Ag2AlIn (R3m)

This crystal was modelled from Ag2ZnIn (R3m) by replacing Zn by Al.

We optimised the atoms and lattice with plane-wave r2SCAN in our DFT code, keeping the symmetry. For comparison we relaxed it with PBEsol (our DFT code).

Computing times, on virtual CPUs of a shared AMD EPYC server
Method | k-points | One run
r2SCAN (our DFT code) | 9×9×9 | 49 s on 1 CPU
PBEsol (our DFT code) | 9×9×9 | 32 s on 1 CPU
rMS-RPBEl (VASP) | 9×9×9 | not given
LAK (VASP) | 9×9×9 | not given
HSE06 (our DFT code) | 7×7×7 | 82 s on 2 CPUs
HSEsol (our DFT code) | 7×7×7 | 82 s on 2 CPUs
One run is the wall time to compute the 4-atom cell from scratch, at fixed geometry with those k-points, plus any analysis of its bands, orbitals and charges, which differs between methods.

The plasma energy is the unscreened one, from the bands' slopes on the Fermi surface, which was sampled on a fine grid of its own, and not on the k-mesh. It is not the plasmon's energy, which is shifted by transitions between bands. Among metals that have been measured, Drude fits to optical data mostly come within 10% of such values for simple and noble metals. They are up to about 40% lower for transition metals and their compounds, and lower still for strongly correlated ones. The mean over directions is a root mean square. The resistivity is only the part that phonons cause in a perfect, ordered crystal, by the Boltzmann equation with harmonic phonons and no thermal expansion. In tests, half of 74 compounds measured 1.1 to 2 times r2SCAN's value, or 1.2 to 2.1 times PBEsol's, in part from their defects. A quarter measured more, carbides often several times as much, and a few about a third less than was computed. The mean over directions is the inverse of the mean conductivity, and is near a polycrystal's value.

The crystal is trigonal (R3m). Its primitive cell in POSCAR format:
Ag2AlIn
1.0
2.2333 1.2894 4.5924
-2.2333 1.2894 4.5924
0 -2.5788 4.5924
Al Ag In
1 2 1
Direct
0.416 0.416 0.416
0.0015 0.0015 0.0015
0.7895 0.7895 0.7895
0.2146 0.2146 0.2146

Method | Formation energy (eV/atom) | Volume per atom (Å³) | Resistivity from phonons at 300 K (mean over directions), in μΩ cm | Drude plasma energy (mean over directions), in eV
r2SCAN | 0.034 | 19.84 | 8.19 | 7.73
PBEsol | 0.015 | 19.36 | 7.66 | 7.77

It has no band gap in r2SCAN. It has none in HSE06 or HSEsol either. PBEsol+D3(BJ) in the program VASP has no result, as it relaxes the parent to another structure.

At 0 K, r2SCAN finds no imaginary vibration in a supercell of 256 atoms. In r2SCAN it is unstable against its elements.